Relaxed structures: Nb4B2SnGe

Films of Nb4B2SnGe with (11-20) faces were cut to different thicknesses. Each has the bulk's composition, and bare surfaces. Indices refer to the conventional cell of the ordered crystal (P-6m2). The in-plane lattice was held at the bulk's, and all atoms relaxed.

The (11-20) surface of Nb4B2SnGe (P-6m2), 4.9 Å film, relaxed in r2SCAN:
24
Lattice="13.1893 0 0 0 5.7388 0 0 0 16.2746" pbc="T T F"
Ge 6.595 1.258 6.459
Sn 0 2.638 6.546
Nb 4.553 2.869 6.54
Nb 8.636 2.869 6.54
Nb 2.394 0.927 6.579
Nb 10.796 0.927 6.579
B 3.491 4.799 6.555
B 9.699 4.799 6.555
Sn 0 0.02 8.137
B 3.484 1.914 8.137
B 9.705 1.914 8.137
Ge 6.595 3.631 8.137
Nb 2.237 3.873 8.137
Nb 10.952 3.873 8.137
Nb 4.798 5.732 8.137
Nb 8.391 5.732 8.137
Nb 2.394 0.927 9.695
Nb 10.796 0.927 9.695
Sn 0 2.638 9.729
Nb 4.553 2.869 9.735
Nb 8.636 2.869 9.735
B 3.491 4.799 9.72
B 9.699 4.799 9.72
Ge 6.595 1.258 9.816

The (11-20) surface of Nb4B2SnGe (P-6m2), 4.9 Å film, relaxed in PBEsol:
24
Lattice="13.2137 0 0 0 5.6705 0 0 0 16.2746" pbc="T T F"
Ge 6.607 1.227 6.534
Nb 2.366 0.92 6.608
Nb 10.847 0.92 6.608
Sn 0 2.652 6.565
Nb 4.553 2.826 6.556
Nb 8.661 2.826 6.556
B 3.492 4.747 6.55
B 9.722 4.747 6.55
Sn 0 0.007 8.137
B 3.487 1.884 8.137
B 9.726 1.884 8.137
Ge 6.607 3.598 8.137
Nb 2.249 3.814 8.137
Nb 10.964 3.814 8.137
Nb 4.78 5.657 8.137
Nb 8.434 5.657 8.137
Nb 2.366 0.92 9.667
Nb 10.847 0.92 9.667
Ge 6.607 1.227 9.741
Sn 0 2.652 9.71
Nb 4.553 2.826 9.719
Nb 8.661 2.826 9.719
B 3.492 4.747 9.724
B 9.722 4.747 9.724

The (11-20) surface of Nb4B2SnGe (P-6m2), 6.5 Å film, relaxed in r2SCAN:
32
Lattice="13.1893 0 0 0 5.7388 0 0 0 17.9119" pbc="T T F"
Sn 0 2.64 6.337
Ge 6.595 1.285 6.483
Nb 2.334 0.951 6.583
Nb 10.856 0.951 6.583
Nb 4.533 2.884 6.553
Nb 8.656 2.884 6.553
B 3.432 4.795 6.55
B 9.757 4.795 6.55
Ge 6.595 3.72 7.988
Sn 0 5.738 7.957
Nb 4.731 0.001 8.089
Nb 8.458 0.001 8.089
Nb 2.212 3.813 8.101
Nb 10.977 3.813 8.101
B 3.461 1.908 8.19
B 9.728 1.908 8.19
B 3.461 4.777 9.722
B 9.728 4.777 9.722
Nb 2.212 0.943 9.811
Nb 10.977 0.943 9.811
Nb 4.731 2.871 9.823
Nb 8.458 2.871 9.823
Ge 6.595 0.851 9.924
Sn 0 2.868 9.955
Nb 2.334 3.82 11.329
Nb 10.856 3.82 11.329
Nb 4.533 0.014 11.359
Nb 8.656 0.014 11.359
B 3.432 1.925 11.362
B 9.757 1.925 11.362
Ge 6.595 4.155 11.429
Sn 0 5.51 11.575

The (11-20) surface of Nb4B2SnGe (P-6m2), 6.5 Å film, relaxed in PBEsol:
32
Lattice="13.2137 0 0 0 5.6705 0 0 0 17.9119" pbc="T T F"
Sn 0 2.656 6.436
Ge 6.607 1.244 6.54
B 3.446 4.744 6.55
B 9.768 4.744 6.55
Nb 2.322 0.941 6.622
Nb 10.892 0.941 6.622
Nb 4.552 2.844 6.575
Nb 8.661 2.844 6.575
Ge 6.607 3.683 7.999
Sn 0 5.645 7.979
Nb 2.238 3.769 8.12
Nb 10.976 3.769 8.12
Nb 4.734 5.667 8.108
Nb 8.48 5.667 8.108
B 3.478 1.883 8.194
B 9.735 1.883 8.194
B 3.478 4.718 9.717
B 9.735 4.718 9.717
Nb 2.238 0.934 9.792
Nb 10.976 0.934 9.792
Nb 4.734 2.832 9.803
Nb 8.48 2.832 9.803
Ge 6.607 0.848 9.913
Sn 0 2.809 9.933
Nb 4.552 0.009 11.337
Nb 8.661 0.009 11.337
Nb 2.322 3.776 11.29
Nb 10.892 3.776 11.29
B 3.446 1.909 11.362
B 9.768 1.909 11.362
Ge 6.607 4.079 11.372
Sn 0 5.491 11.476

The (11-20) surface of Nb4B2SnGe (P-6m2), 8.2 Å film, relaxed in r2SCAN:
40
Lattice="13.1893 0 0 0 5.7388 0 0 0 19.5492" pbc="T T F"
Ge 6.595 1.296 6.446
Sn 0 2.688 6.408
Nb 4.521 2.883 6.524
Nb 8.668 2.883 6.524
B 3.442 4.809 6.546
B 9.747 4.809 6.546
Nb 2.327 0.952 6.613
Nb 10.862 0.952 6.613
Ge 6.595 3.719 7.932
Sn 0 5.73 8.005
Nb 2.234 3.822 8.095
Nb 10.955 3.822 8.095
Nb 4.768 5.736 8.054
Nb 8.421 5.736 8.054
B 3.491 1.905 8.172
B 9.698 1.905 8.172
Nb 2.306 0.917 9.775
Ge 6.595 0.938 9.775
Nb 10.884 0.917 9.775
Sn 0 2.787 9.775
Nb 4.703 2.872 9.775
Nb 8.487 2.872 9.775
B 3.517 4.784 9.775
B 9.672 4.784 9.775
B 3.491 1.905 11.377
B 9.698 1.905 11.377
Nb 2.234 3.822 11.454
Nb 10.955 3.822 11.454
Sn 0 5.73 11.544
Nb 4.768 5.736 11.495
Nb 8.421 5.736 11.495
Ge 6.595 3.719 11.617
Nb 2.327 0.952 12.936
Nb 10.862 0.952 12.936
Nb 4.521 2.883 13.025
Nb 8.668 2.883 13.025
B 3.442 4.809 13.003
B 9.747 4.809 13.003
Ge 6.595 1.296 13.103
Sn 0 2.688 13.142

The (11-20) surface of Nb4B2SnGe (P-6m2), 8.2 Å film, relaxed in PBEsol:
40
Lattice="13.2137 0 0 0 5.6705 0 0 0 19.5492" pbc="T T F"
Ge 6.607 1.26 6.55
Sn 0 2.686 6.451
Nb 2.314 0.946 6.647
Nb 10.9 0.946 6.647
Nb 4.529 2.84 6.563
Nb 8.684 2.84 6.563
B 3.444 4.755 6.56
B 9.769 4.755 6.56
Ge 6.607 3.689 7.952
Sn 0 5.654 8.018
Nb 2.241 3.773 8.115
Nb 10.973 3.773 8.115
Nb 4.754 5.663 8.083
Nb 8.46 5.663 8.083
B 3.488 1.879 8.19
B 9.726 1.879 8.19
Nb 2.292 0.91 9.775
Ge 6.607 0.927 9.775
Nb 10.921 0.91 9.775
Sn 0 2.767 9.775
Nb 4.702 2.837 9.775
Nb 8.511 2.837 9.775
B 3.51 4.724 9.775
B 9.704 4.724 9.775
B 3.488 1.879 11.359
B 9.726 1.879 11.359
Nb 2.241 3.773 11.435
Nb 10.973 3.773 11.435
Sn 0 5.654 11.532
Nb 4.754 5.663 11.466
Nb 8.46 5.663 11.466
Ge 6.607 3.689 11.597
Nb 2.314 0.946 12.902
Nb 10.9 0.946 12.902
Ge 6.607 1.26 12.999
Nb 4.529 2.84 12.986
Nb 8.684 2.84 12.986
B 3.444 4.755 12.989
B 9.769 4.755 12.989
Sn 0 2.686 13.098
